Tetragonal TiAlV2Pd12 from first principles

TiAlV2Pd12 was modelled from TiVPd6 (P4/mmm) by replacing 50% of the Ti by Zr in an ordered pattern, then replacing Zr by Al.

How was it computed?
PBEsol: plane-wave DFT (VASP), gave the structure
MACE-MPA-0: machine-learned potential, relaxed for itself
r2SCAN: meta-GGA DFT (VASP), at the PBEsol geometry
r2SCAN-L: meta-GGA DFT (VASP), at the PBEsol geometry

Computing times, on virtual CPUs of a shared Intel Xeon server
Method | k-points | One run
PBEsol (VASP) | 6×6×6 | 2.7 min on 12 CPUs
r2SCAN (VASP) | 6×6×6 | 5.3 min on 12 CPUs
r2SCAN-L (VASP) | 6×6×6 | 26 min on 12 CPUs
MACE-MPA-0 | n/a | under 1 s on 1 CPU
One run is the wall time to compute the 16-atom cell from scratch, at fixed geometry with those k-points, plus any analysis of its bands, orbitals and charges, which differs between methods.

r2SCAN-L is an orbital-free form of r2SCAN, which takes the density's Laplacian in place of the kinetic energy density. The density of states is a broadened average over interpolated bands, and can be 20% or more from the value at the Fermi level itself. Bulk TiAlV2Pd12 was computed with parallel spins. At its relaxed geometry under PBEsol, one antiparallel start ends within 15 meV per magnetic atom, so the true order is left open.

Where are the atoms?
Tetragonal, I4/mmm (No. 139), with a = 5.432 Å, c = 15.418 Å
Al 2a (0, 0, 0)
Ti 2b (0, 0, 1/2)
V 4e (0, 0, 0.2547)
Pd 4c (0, 1/2, 0), 4d (0, 1/2, 1/4), 16m (0.251, 0.251, 0.1265)

What does the calculation predict?
Property | Method and value
Formation energy (eV/atom) | PBEsol gives −0.464, MACE-MPA-0 gives −0.449
Spin moment per atom (μB) | PBEsol gives 0.10, r2SCAN gives 0.16, r2SCAN-L gives 0.14
Volume per atom (Å³) | PBEsol gives 14.22, MACE-MPA-0 gives 15.00
Bulk modulus (GPa) | MACE-MPA-0 gives 175
Density of states within 0.4 eV of E_F (states/eV per atom) | PBEsol gives 0.70, r2SCAN gives 0.57, r2SCAN-L gives 0.59

It has no band gap in PBEsol, and the states at the Fermi level are mainly V d and Pd d.

What is known of its stability?
At 0 K, MACE-MPA-0 finds no imaginary vibration in a supercell of 64 atoms.